Relaxed structures: InVO4

In InVO4, one In atom in 4 was replaced by Fe, Sb or Bi. All runs used one cell of 24 atoms, in which the atoms and the lattice relaxed.

Fe substituting for In in InVO4 (P2/c), 1 in 4, spin-polarized, relaxed in HSE06:
24
Lattice="-4.4799 0 -4.9236 4.8374 0 -4.8406 4.6586 -5.6245 0.0415" pbc="T T T"
V 2.642 -3.829 -8.523
In 0.3 -1.104 -8.475
O 3.785 -4.861 -7.747
O 3.569 -2.216 -7.538
O 1.59 -3.345 -7.109
O 1.42 -0.686 -6.71
Fe 4.882 -4.46 -6.061
V 2.573 -1.788 -6.1
O -0.973 -0.686 -5.495
O 3.689 -0.72 -5.354
O 3.56 -3.457 -5.123
O -1.144 -3.345 -5.096
O 1.558 -2.307 -4.644
O 6.195 -2.216 -4.584
O 5.979 -4.861 -4.375
O 1.337 -4.936 -4.325
In 0.147 -1.104 -3.73
V 2.463 -3.845 -3.641
O 3.59 -4.936 -2.956
O 3.369 -2.307 -2.638
O 1.366 -3.457 -2.158
O 1.238 -0.72 -1.927
In 4.703 -4.521 -1.179
V 2.354 -1.788 -1.182

Fe substituting for In in InVO4 (P2/c), 1 in 4, spin-polarized, relaxed in PBEsol:
24
Lattice="-4.4843 0 -4.9367 4.8319 0 -4.8441 4.6581 -5.6241 0.0463" pbc="T T T"
V 2.633 -3.815 -8.535
In 0.293 -1.08 -8.476
O 3.792 -4.859 -7.745
O 3.559 -2.218 -7.568
O 1.581 -3.333 -7.1
O 1.403 -0.664 -6.704
Fe 4.875 -4.473 -6.067
V 2.564 -1.797 -6.111
O -0.969 -0.664 -5.522
O 3.692 -0.718 -5.351
O 3.565 -3.467 -5.145
O -1.147 -3.333 -5.126
O 1.552 -2.321 -4.638
O 6.191 -2.218 -4.566
O 5.959 -4.859 -4.388
O 1.324 -4.953 -4.334
In 0.141 -1.08 -3.75
V 2.459 -3.835 -3.645
O 3.595 -4.953 -2.955
O 3.367 -2.321 -2.652
O 1.354 -3.467 -2.144
O 1.227 -0.718 -1.939
In 4.702 -4.544 -1.176
V 2.355 -1.797 -1.179

Fe substituting for In in InVO4 (P2/c), 1 in 4, spin-polarized, relaxed in r2SCAN:
24
Lattice="-4.4902 0 -4.9453 4.8451 0 -4.8586 4.6676 -5.6249 0.0433" pbc="T T T"
V 2.644 -3.823 -8.557
In 0.299 -1.088 -8.503
O 3.798 -4.869 -7.771
O 3.577 -2.215 -7.575
O 1.584 -3.339 -7.131
O 1.413 -0.669 -6.733
Fe 4.889 -4.478 -6.084
V 2.575 -1.791 -6.125
O -0.969 -0.669 -5.522
O 3.7 -0.712 -5.366
O 3.574 -3.461 -5.15
O -1.141 -3.339 -5.124
O 1.555 -2.313 -4.657
O 6.202 -2.215 -4.593
O 5.981 -4.869 -4.397
O 1.332 -4.952 -4.347
In 0.145 -1.088 -3.751
V 2.467 -3.842 -3.655
O 3.602 -4.952 -2.962
O 3.378 -2.313 -2.653
O 1.359 -3.461 -2.159
O 1.234 -0.712 -1.943
In 4.712 -4.537 -1.182
V 2.359 -1.791 -1.185

Fe substituting for In in InVO4 (P2/c), 1 in 4, spin-polarized, relaxed in r2SCAN+rVV10:
24
Lattice="-4.4757 0 -4.9304 4.8404 0 -4.854 4.6581 -5.5955 0.0382" pbc="T T T"
V 2.648 -3.804 -8.542
In 0.31 -1.087 -8.484
O 3.799 -4.85 -7.758
O 3.58 -2.207 -7.561
O 1.583 -3.315 -7.123
O 1.417 -0.655 -6.717
Fe 4.886 -4.459 -6.077
V 2.579 -1.781 -6.113
O -0.961 -0.655 -5.514
O 3.699 -0.7 -5.356
O 3.574 -3.438 -5.143
O -1.128 -3.315 -5.108
O 1.553 -2.306 -4.651
O 6.192 -2.207 -4.593
O 5.973 -4.85 -4.397
O 1.334 -4.935 -4.34
V 2.466 -3.823 -3.65
In 0.146 -1.087 -3.747
O 3.598 -4.935 -2.961
O 3.378 -2.306 -2.649
O 1.358 -3.438 -2.157
O 1.233 -0.7 -1.944
In 4.704 -4.509 -1.185
V 2.353 -1.781 -1.188

Sb substituting for In in InVO4 (P2/c), 1 in 4, relaxed in HSE06:
24
Lattice="-4.5468 0 -4.9644 4.9632 0 -4.9285 4.755 -5.6854 0.0179" pbc="T T T"
In 0.337 -1.154 -8.713
V 2.742 -3.867 -8.647
O 3.902 -4.982 -8.039
O 3.76 -2.364 -7.596
O 1.729 -3.425 -7.154
O 1.545 -0.791 -6.969
Sb 5.015 -4.396 -6.165
V 2.61 -1.815 -6.186
O 3.776 -0.715 -5.522
O -1.024 -0.791 -5.398
O -1.208 -3.425 -5.213
O 3.611 -3.356 -5.108
O 6.271 -2.364 -4.735
O 1.584 -2.255 -4.74
O 1.407 -4.932 -4.402
O 6.128 -4.982 -4.291
V 2.534 -3.855 -3.701
In 0.183 -1.154 -3.654
O 3.66 -4.932 -3
O 3.484 -2.255 -2.662
O 1.456 -3.356 -2.294
O 1.291 -0.715 -1.88
In 4.807 -4.53 -1.219
V 2.457 -1.815 -1.215

Sb substituting for In in InVO4 (P2/c), 1 in 4, relaxed in PBEsol:
24
Lattice="-4.537 0 -4.9668 4.9782 0 -4.9544 4.7576 -5.628 0.0062" pbc="T T T"
V 2.765 -3.787 -8.678
In 0.375 -1.131 -8.728
O 3.937 -4.941 -8.039
O 3.742 -2.316 -7.641
O 1.722 -3.361 -7.187
O 1.497 -0.719 -6.932
Sb 5.033 -4.457 -6.195
V 2.62 -1.802 -6.192
O -0.945 -0.719 -5.47
O 3.796 -0.693 -5.538
O -1.17 -3.361 -5.214
O 3.613 -3.343 -5.158
O 1.595 -2.257 -4.732
O 6.324 -2.316 -4.748
O 1.394 -4.923 -4.414
O 6.13 -4.941 -4.35
V 2.544 -3.824 -3.717
In 0.176 -1.131 -3.674
O 3.695 -4.923 -3.021
O 3.493 -2.257 -2.703
O 1.475 -3.343 -2.276
O 1.293 -0.693 -1.896
In 4.813 -4.493 -1.234
V 2.468 -1.802 -1.243

Sb substituting for In in InVO4 (P2/c), 1 in 4, relaxed in r2SCAN:
24
Lattice="-4.5333 0 -4.9797 4.9636 0 -4.9577 4.7484 -5.6349 0.011" pbc="T T T"
V 2.751 -3.78 -8.69
In 0.36 -1.127 -8.734
O 3.921 -4.939 -8.025
O 3.723 -2.297 -7.657
O 1.698 -3.365 -7.207
O 1.483 -0.715 -6.94
Sb 5.017 -4.491 -6.2
V 2.614 -1.801 -6.203
O -0.945 -0.715 -5.482
O 3.781 -0.697 -5.534
O -1.16 -3.365 -5.215
O 3.621 -3.37 -5.174
O 1.592 -2.261 -4.743
O 6.311 -2.297 -4.743
O 1.388 -4.93 -4.425
O 6.114 -4.939 -4.375
V 2.536 -3.836 -3.721
In 0.178 -1.127 -3.688
O 3.683 -4.93 -3.017
O 3.48 -2.261 -2.699
O 1.45 -3.37 -2.268
O 1.29 -0.697 -1.908
In 4.802 -4.506 -1.231
V 2.458 -1.801 -1.239

Sb substituting for In in InVO4 (P2/c), 1 in 4, relaxed in r2SCAN+rVV10:
24
Lattice="-4.5115 0 -4.9608 4.959 0 -4.9565 4.7352 -5.5916 0.0022" pbc="T T T"
V 2.759 -3.743 -8.677
In 0.376 -1.126 -8.712
O 3.926 -4.909 -7.998
O 3.725 -2.276 -7.642
O 1.693 -3.325 -7.207
O 1.476 -0.685 -6.916
Sb 5.015 -4.477 -6.196
V 2.618 -1.785 -6.191
O -0.916 -0.685 -5.481
O 3.78 -0.68 -5.524
O -1.133 -3.325 -5.189
O 3.625 -3.349 -5.173
O 1.594 -2.255 -4.737
O 6.305 -2.276 -4.75
O 1.388 -4.909 -4.419
O 6.104 -4.909 -4.395
V 2.535 -3.814 -3.718
In 0.183 -1.126 -3.684
O 3.683 -4.909 -3.017
O 3.477 -2.255 -2.699
O 1.446 -3.349 -2.263
O 1.291 -0.68 -1.912
In 4.791 -4.466 -1.237
V 2.453 -1.785 -1.245

Bi substituting for In in InVO4 (P2/c), 1 in 4, relaxed in HSE06:
24
Lattice="-4.5454 0 -4.9654 5.0456 0 -5.0063 4.7955 -5.6577 -0.0204" pbc="T T T"
In 0.417 -1.187 -8.833
V 2.835 -3.872 -8.735
O 3.999 -4.995 -8.192
O 3.86 -2.394 -7.651
O 1.824 -3.421 -7.217
O 1.61 -0.768 -7.073
Bi 5.108 -4.34 -6.253
V 2.636 -1.801 -6.246
O 3.832 -0.71 -5.618
O -0.985 -0.768 -5.392
O -1.198 -3.421 -5.248
O 3.632 -3.272 -5.083
O 6.356 -2.394 -4.855
O 1.575 -2.208 -4.844
O 1.459 -4.919 -4.469
O 6.217 -4.995 -4.314
V 2.585 -3.852 -3.75
In 0.208 -1.187 -3.632
O 3.712 -4.919 -3.031
O 3.595 -2.208 -2.656
O 1.539 -3.272 -2.416
O 1.338 -0.71 -1.881
In 4.858 -4.477 -1.267
V 2.535 -1.801 -1.254

Bi substituting for In in InVO4 (P2/c), 1 in 4, relaxed in PBEsol:
24
Lattice="-4.5551 0 -4.9677 5.0596 0 -5.0115 4.8074 -5.6337 -0.0219" pbc="T T T"
In 0.432 -1.162 -8.834
V 2.845 -3.834 -8.743
O 4.022 -4.988 -8.197
O 3.851 -2.377 -7.674
O 1.825 -3.394 -7.218
O 1.581 -0.745 -7.046
Bi 5.123 -4.38 -6.259
V 2.652 -1.802 -6.239
O 3.857 -0.688 -5.628
O -0.95 -0.745 -5.428
O -1.194 -3.394 -5.256
O 3.639 -3.258 -5.121
O 6.394 -2.377 -4.844
O 1.594 -2.221 -4.81
O 1.447 -4.914 -4.461
O 6.223 -4.988 -4.321
V 2.593 -3.819 -3.753
In 0.199 -1.162 -3.64
O 3.739 -4.914 -3.046
O 3.592 -2.221 -2.697
O 1.547 -3.258 -2.385
O 1.329 -0.688 -1.878
In 4.87 -4.472 -1.269
V 2.533 -1.802 -1.267

Bi substituting for In in InVO4 (P2/c), 1 in 4, relaxed in r2SCAN:
24
Lattice="-4.5556 0 -4.9822 5.0618 0 -5.0276 4.8087 -5.6415 -0.0227" pbc="T T T"
In 0.428 -1.167 -8.861
V 2.847 -3.847 -8.77
O 4.021 -4.995 -8.216
O 3.861 -2.376 -7.694
O 1.822 -3.406 -7.246
O 1.595 -0.745 -7.083
Bi 5.125 -4.368 -6.279
V 2.649 -1.799 -6.265
O 3.854 -0.692 -5.639
O -0.962 -0.745 -5.429
O -1.19 -3.406 -5.267
O 3.648 -3.264 -5.118
O 6.389 -2.376 -4.864
O 1.582 -2.216 -4.847
O 1.453 -4.923 -4.484
O 6.23 -4.995 -4.342
V 2.594 -3.837 -3.765
In 0.204 -1.167 -3.651
O 3.735 -4.923 -3.046
O 3.606 -2.216 -2.683
O 1.54 -3.264 -2.412
O 1.334 -0.692 -1.891
In 4.872 -4.48 -1.274
V 2.539 -1.799 -1.266

Bi substituting for In in InVO4 (P2/c), 1 in 4, relaxed in r2SCAN+rVV10:
24
Lattice="-4.5378 0 -4.9638 5.0645 0 -5.0297 4.8012 -5.6006 -0.033" pbc="T T T"
V 2.862 -3.822 -8.761
In 0.446 -1.166 -8.848
O 4.032 -4.971 -8.209
O 3.874 -2.364 -7.681
O 1.832 -3.376 -7.243
O 1.605 -0.723 -7.074
Bi 5.13 -4.329 -6.279
V 2.655 -1.782 -6.259
O 3.859 -0.676 -5.638
O -0.946 -0.723 -5.418
O -1.174 -3.376 -5.249
O 3.657 -3.232 -5.106
O 6.387 -2.364 -4.877
O 1.58 -2.21 -4.852
O 1.46 -4.902 -4.48
O 6.228 -4.971 -4.349
V 2.598 -3.814 -3.764
In 0.213 -1.166 -3.644
O 3.737 -4.902 -3.048
O 3.616 -2.21 -2.676
O 1.539 -3.232 -2.422
O 1.337 -0.676 -1.89
In 4.867 -4.438 -1.282
V 2.541 -1.782 -1.269
